Crystal record: TiNbW2S4Se4 (P-6m2)

TiNbW2S4Se4 was built from NbWS2Se2 (P-6m2; itself made from WS2 by substitution) by replacing 50% of the Nb by Ta in an ordered pattern, then replacing Ta by Ti.

Method
Structure relaxed by PBE+D3(BJ) in the program VASP. Relaxed separately: r2SCAN+rVV10 (our DFT code) and LDA (our DFT code).

Computing times, on virtual CPUs of a shared Intel Xeon (Granite Rapids) server
Method | k-points | One run
PBE+D3(BJ) (VASP) | 11×11×1 | not given
LDA (our DFT code) | 11×11×1 | 35 s on 1 CPU
r2SCAN+rVV10 (our DFT code) | 11×11×1 | 2.1 min on 1 CPU
One run is the wall time to compute the 12-atom cell from scratch, at fixed geometry with those k-points, plus any analysis of its bands, orbitals and charges, which differs between methods.

The density of states is a broadened average over interpolated bands, and can be 20% or more from the value at the Fermi level itself. The formation energy's elemental references include the S8 molecule.

Properties
Formation energy (eV/atom): PBE+D3(BJ) gives −0.891, r2SCAN+rVV10 gives −0.992, LDA gives −0.953
Volume per atom (Å³): PBE+D3(BJ) gives 19.12, r2SCAN+rVV10 gives 20.03, LDA gives 18.65
Density of states within 0.4 eV of E_F (states/eV per atom): PBE+D3(BJ) gives 0.45, r2SCAN+rVV10 gives 0.41, LDA gives 0.43

It has no band gap in PBE+D3(BJ).

Structure
The crystal is hexagonal (P-6m2). Its primitive cell in POSCAR format:
TiNbW2S4Se4
1.0
-1.6449 2.8491 0
-1.6449 -2.8491 0
0 0 24.4721
S Se Ti Nb W
4 4 1 1 2
Direct
0.3333 0.6667 0.4359
0.3333 0.6667 0.9385
0.3333 0.6667 0.0615
0.3333 0.6667 0.5641
0 0 0.18
0 0 0.6824
0 0 0.3176
0 0 0.82
0 0 0
0 0 0.5
0.3333 0.6667 0.2488
0.3333 0.6667 0.7512